Relaxed structures: Sn2SiS4

In Sn2SiS4, one Sn atom in 8 (3-fold site) was replaced by Sb or Au. All runs used one cell of 28 atoms, in which the atoms and the lattice relaxed.

Sn2SiS4 (P21/c), relaxed in rev-vdW-DF2 (VASP):
{"group": "P2_1/c", "cell": {"a": 8.21, "b": 8.249, "c": 11.159, "beta": 116.64}, "sites": [["S", "4e", 0.0638, 0.1325, 0.4131], ["S", "4e", 0.2451, 0.0297, 0.1008], ["S", "4e", 0.3021, 0.1164, 0.8041], ["S", "4e", 0.4504, 0.681, 0.897], ["Si", "4e", 0.2939, 0.2113, 0.9809], ["Sn", "4e", 0.0113, 0.7465, 0.8884], ["Sn", "4e", 0.4485, 0.6432, 0.1885]]}

Sb substituting for Sn (3-fold site) in Sn2SiS4 (P21/c), 1 in 8, relaxed in rev-vdW-DF2 (VASP) (doubtful):
28
Lattice="8.2264 -0.0105 -0.1063 -0.0106 8.2486 0.0174 3.0715 0.0159 9.8622" pbc="T T T"
Si 5.629 1.79 0.138
S 7.164 3.049 0.894
Sn 7.607 6.118 0.988
S 1.497 8.023 0.98
S 4.015 5.637 1.092
Sn 2.758 3.162 1.451
S 4.666 0.977 1.88
S 9.168 5.113 2.982
Sn 2.877 7.195 3.203
Sn 6.254 2.328 3.561
S 1.599 1.455 3.932
S 4.08 3.905 3.897
S 6.776 7.322 4.192
Si 8.224 5.868 4.746
Si 3.152 2.365 5.075
S 4.703 1.114 5.81
S 7.187 4.37 5.88
Sn 5.057 6.284 6.01
S 9.726 6.729 5.995
Sn 8.414 0.878 6.168
S 2.192 3.126 6.874
S 6.629 7.27 7.987
Sn 8.481 5.118 8.145
Sb 3.563 1.723 8.515
S 9.721 0.288 8.809
S 7.174 2.692 8.815
S 4.118 5.132 9.104
Si 5.592 6.526 9.704

Au substituting for Sn (3-fold site) in Sn2SiS4 (P21/c), 1 in 8, spin-polarized, relaxed in rev-vdW-DF2 (VASP):
28
Lattice="8.1788 -0.1273 -0.1952 -0.1218 8.2348 0.0112 2.9526 -0.0379 9.9663" pbc="T T T"
Si 5.659 1.74 0.131
S 1.462 7.894 0.925
S 3.843 5.404 0.988
Sn 7.411 6.058 1.013
S 7.136 2.996 1.062
Sn 2.6 2.669 1.736
S 4.704 0.793 1.801
S 9.018 4.936 2.934
Sn 2.84 6.938 3.042
S 1.608 1.259 3.848
Sn 6.254 1.843 3.829
S 4.109 3.647 3.84
S 6.457 6.984 3.941
Si 8.027 5.745 4.674
Si 3.115 2.16 5.05
S 4.64 0.899 5.792
S 7.009 4.252 5.859
Sn 4.784 6.11 5.884
S 9.446 6.682 5.943
S 2.072 3.151 6.644
Sn 8.246 1.109 6.74
Sn 8.372 5.209 7.973
S 6.396 7.079 7.971
S 9.861 0.443 8.841
S 7.139 2.526 8.822
Au 2.866 2.872 8.944
S 3.668 5.241 9
Si 5.394 6.334 9.724
